Crystal record: Ta2CoAl3 (R-3m)

The starting structure is a calculated one, made by putting other elements into a structure from the Materials Project or the Crystallography Open Database and relaxing it with the learned potential PET-OMat.

Method
We optimised the atoms and lattice with plane-wave r2SCAN in our DFT code, keeping the symmetry. For comparison we relaxed it with PBEsol (our DFT code).

Computing times, on virtual CPUs of a shared AMD EPYC server
Method | k-points | One run
r2SCAN (our DFT code) | 9×9×9 | 43 s on 1 CPU
PBEsol (our DFT code) | 9×9×9 | 32 s on 1 CPU
mBEEF (VASP) | 9×9×9 | not given
r2SCAN+SOC (our DFT code) | 9×9×9 | 1.8 min on 4 CPUs
PBEsol+DMFT (w2dynamics) | 10×10×10 | not given
One run is the wall time to compute the 6-atom cell from scratch, at fixed geometry with those k-points, plus any analysis of its bands, orbitals and charges, which differs between methods. DMFT's k-points and times are for primitive cells, which can have fewer atoms, and one run covers its bands and all the iterations of its loop.

The properties listed below are for a state with no moment on Co. The plasma energy is the unscreened one, from the bands' slopes on the Fermi surface, which was sampled on a fine grid of its own, and not on the k-mesh. It is not the plasmon's energy, which is shifted by transitions between bands. Among metals that have been measured, Drude fits to optical data mostly come within 10% of such values for simple and noble metals. They are up to about 40% lower for transition metals and their compounds, and lower still for strongly correlated ones. The mean over directions is a root mean square. Spin-orbit coupling can matter with Ta: in tests on metals with 5d elements, it lowered the plasma energy by 5% typically and 17% at most. The resistivity is only the part that phonons cause in a perfect, ordered crystal, by the Boltzmann equation with harmonic phonons and no thermal expansion. In tests, half of 74 compounds measured 1.1 to 2 times r2SCAN's value, or 1.2 to 2.1 times PBEsol's, in part from their defects. A quarter measured more, carbides often several times as much, and a few about a third less than was computed. Spin-orbit coupling is left out, and can matter with Ta: in tests with Ta, W, Re, Ir and Pt, leaving it out put the resistivity 4 to 36% low. The mean over directions is the inverse of the mean conductivity, and is near a polycrystal's value.

Structure
data_Ta2CoAl3
_symmetry_space_group_name_H-M 'R-3m'
_symmetry_Int_Tables_number 166
_cell_length_a 5.062
_cell_length_b 5.062
_cell_length_c 11.784
_cell_angle_alpha 90
_cell_angle_beta 90
_cell_angle_gamma 120
loop_
_atom_site_label
_atom_site_fract_x
_atom_site_fract_y
_atom_site_fract_z
Al1 0 0.5 0.5
Co1 0 0 0
Ta1 0 0 0.3773

Properties
Property | r2SCAN | PBEsol
Formation energy (eV/atom) | −0.421 | −0.403
Volume per atom (Å³) | 14.53 | 14.40
Resistivity from phonons at 300 K (mean over directions), in μΩ cm | 39.8 | 36.9
Drude plasma energy (mean over directions), in eV | 3.39 | 3.57

It has no band gap in r2SCAN, and the states at the Fermi level are mainly Ta d and Co d. The force field EAM disagrees on the volume per atom, giving 15.98 Å³. Dynamical mean-field theory (PBEsol+DMFT in w2dynamics; U = 7.3 eV and J = 0.88 eV on Co d) describes the paramagnet at 600 K. Such results depend on U and J. The paramagnet is a Fermi liquid. It has a mass enhancement of 1.2 and no large unscreened d moment.

Stability
At 0 K, r2SCAN finds no imaginary vibration in a supercell of 162 atoms.